Trigonal Ho2Mn15Ir2 from first principles

The starting structure is that of Nd2Fe15Co2 (R-3m), with Nd replaced by Ho, Fe replaced by Mn, and Co replaced by Ir.

VASP relaxed the atoms and the lattice in PBE, with PBE PAW potentials (Mn_pv, Ho_3, Ir), a 520 eV cutoff, Gaussian smearing of 0.1 eV and 4×4×4 k-points along the computed cell's own vectors. The spins are collinear and spin–orbit coupling is left out, so no moment has an orbital part. An atom's moment is the part within a sphere round it, so the atoms' moments needn't add up to the cell's. In a test, such moments on V to Ni lay typically 0.2 to 0.4 μB from measured ordered moments. In a test, a search of spin orders like the one below ended with antiparallel spins for three in four known antiferromagnets, and with parallel ones for seven in eight ferromagnets.

Computing times, on virtual CPUs of a shared server
Method | k-points | Work | Runs | Total CPU time
PBE (VASP) | 4×4×4 | 1 cell of 19 atoms, relaxed | 8 | 18 h
A total includes any relaxation, mostly from another method's geometry, and further runs for band edges, spin states, other properties or references, whose cells and meshes can differ.

The 4f electrons of Ho are frozen in the core, as in Ho³⁺, so no computed moment includes theirs. By Hund's rules the free ion has 10 μB, from spin and orbit together, and a crystal's field can lower that. The PBE formation energy is against the pure elements, each relaxed by the same method, and has no fitted corrections. In a test on known compounds, such values lay typically 0.05 eV per atom from measured enthalpies, and over 0.18 in one case of ten. It doesn't show whether the crystal is stable against other compounds.

Property | Method and value
Net spin moment of the 19-atom cell, without the 4f electrons of Ho | PBE gives 9.08 μB
Formation energy | PBE gives −0.046 eV/atom
Volume | PBE gives 13.61 Å³ per atom

In PBE the state given has antiparallel spins that don't cancel, and no gap or one of under 0.1 eV. Its spins started with sizes of 4 μB on Mn. The crystal was first relaxed from a start with parallel spins, and two other patterns of signs were then tried at that geometry. The first state is the one given. The nearest other had antiparallel spins that don't cancel, with a net moment of 1.89 μB for this cell, and lay 4 meV per atom of Mn above it. So small a difference leaves the true order open. The relaxation kept the symmetry of the atoms and their starting spins. Any distortions of under 0.02 Å were then averaged out.

The crystal is trigonal (R-3m). Its 19-atom cell in extended XYZ format, in Å:
19
Lattice="4.3622 2.5185 3.9216 -4.3622 2.5185 3.9216 0 -5.037 3.9216" pbc="T T T"
Mn 0 -2.519 1.961
Mn -2.181 1.259 1.961
Mn 2.181 1.259 1.961
Mn -1.973 2.519 3.922
Mn 3.167 0.449 3.922
Mn -1.195 -2.968 3.922
Mn 1.195 -2.968 3.922
Mn -3.167 0.449 3.922
Mn 1.973 2.519 3.922
Mn 0 -2.61 6.263
Mn -2.261 1.305 6.263
Mn 2.261 1.305 6.263
Mn 0 2.61 5.502
Mn 2.261 -1.305 5.502
Mn -2.261 -1.305 5.502
Ho 0 0 7.584
Ho 0 0 4.181
Ir 0 0 10.463
Ir 0 0 1.302

Spin moments in μB, without the 4f electrons of Ho, in the same order of atoms:
PBE: 0.17 0.17 0.17 −1.21 −1.21 −1.21 −1.21 −1.21 −1.21 2.62 2.62 2.62 2.62 2.62 2.62 −0.09 −0.09 0.02 0.02